Relaxed structures: TiCoAl2

One point defect at a time was put into TiCoAl2: Al vacancy; Co-on-Ti antisite; Co vacancy. The perfect cell has 32 atoms. Its lattice was held, and the atoms relaxed.

A neutral Al vacancy in TiCoAl2 (P4/mmm), 32-atom cell, relaxed in r2SCAN:
{"group": "I4mm", "cell": {"a": 7.95, "c": 13.777}, "sites": [["Al", "2a", 0, 0, 0.351], ["Al", "2a", 0, 0, 0.6465], ["Al", "2a", 0, 0, 0.8564], ["Al", "4b", 0, 0.5, 0.1475], ["Al", "4b", 0, 0.5, 0.3519], ["Al", "8c", 0.2479, 0.2479, 0.1476], ["Al", "8c", 0.2491, 0.2491, 0.3534], ["Co", "8d", 0, 0.2483, 0.7505], ["Co", "8d", 0, 0.2492, 0.2491], ["Ti", "8d", 0, 0.2507, 0.5003], ["Ti", "8d", 0, 0.2519, 0.9996]]}

A neutral Al vacancy in TiCoAl2 (P4/mmm), 32-atom cell, relaxed in PBEsol:
{"group": "I4mm", "cell": {"a": 7.935, "c": 13.702}, "sites": [["Al", "2a", 0, 0, 0.352], ["Al", "2a", 0, 0, 0.6458], ["Al", "2a", 0, 0, 0.8566], ["Al", "4b", 0, 0.5, 0.147], ["Al", "4b", 0, 0.5, 0.3523], ["Al", "8c", 0.2475, 0.2475, 0.147], ["Al", "8c", 0.2493, 0.2493, 0.3539], ["Co", "8d", 0, 0.2482, 0.2491], ["Co", "8d", 0, 0.2483, 0.7502], ["Ti", "8d", 0, 0.2511, 0.5004], ["Ti", "8d", 0, 0.2512, 0.9998]]}

A neutral Co-on-Ti antisite in TiCoAl2 (P4/mmm), 32-atom cell, spin-polarized, relaxed in r2SCAN:
{"group": "I4/mmm", "cell": {"a": 7.95, "c": 13.777}, "sites": [["Al", "16n", 0, 0.2481, 0.1465], ["Al", "16n", 0, 0.2505, 0.3543], ["Co", "2a", 0, 0, 0], ["Co", "4d", 0, 0.5, 0.25], ["Co", "4e", 0, 0, 0.2522], ["Co", "8f", 0.25, 0.25, 0.25], ["Ti", "2b", 0, 0, 0.5], ["Ti", "4c", 0, 0.5, 0], ["Ti", "8h", 0.2454, 0.2454, 0]]}

A neutral Co-on-Ti antisite in TiCoAl2 (P4/mmm), 32-atom cell, spin-polarized, relaxed in PBEsol:
{"group": "I4/mmm", "cell": {"a": 7.935, "c": 13.702}, "sites": [["Al", "16n", 0, 0.2462, 0.1452], ["Al", "16n", 0, 0.2516, 0.3555], ["Co", "2a", 0, 0, 0], ["Co", "4d", 0, 0.5, 0.25], ["Co", "4e", 0, 0, 0.2544], ["Co", "8f", 0.25, 0.25, 0.25], ["Ti", "2b", 0, 0, 0.5], ["Ti", "4c", 0, 0.5, 0], ["Ti", "8h", 0.245, 0.245, 0]]}

A neutral Co vacancy in TiCoAl2 (P4/mmm), 32-atom cell, relaxed in r2SCAN:
{"group": "I4/mmm", "cell": {"a": 7.95, "c": 13.777}, "sites": [["Al", "16n", 0, 0.2442, 0.101], ["Al", "16n", 0, 0.2506, 0.3965], ["Co", "2b", 0, 0, 0.5], ["Co", "4c", 0, 0.5, 0], ["Co", "8h", 0.2467, 0.2467, 0.5], ["Ti", "4d", 0, 0.5, 0.25], ["Ti", "4e", 0, 0, 0.2557], ["Ti", "8f", 0.25, 0.25, 0.25]]}

A neutral Co vacancy in TiCoAl2 (P4/mmm), 32-atom cell, relaxed in PBEsol:
{"group": "I4/mmm", "cell": {"a": 7.935, "c": 13.702}, "sites": [["Al", "16n", 0, 0.244, 0.1015], ["Al", "16n", 0, 0.2509, 0.396], ["Co", "2b", 0, 0, 0.5], ["Co", "4c", 0, 0.5, 0], ["Co", "8h", 0.2467, 0.2467, 0.5], ["Ti", "4d", 0, 0.5, 0.25], ["Ti", "4e", 0, 0, 0.2553], ["Ti", "8f", 0.25, 0.25, 0.25]]}
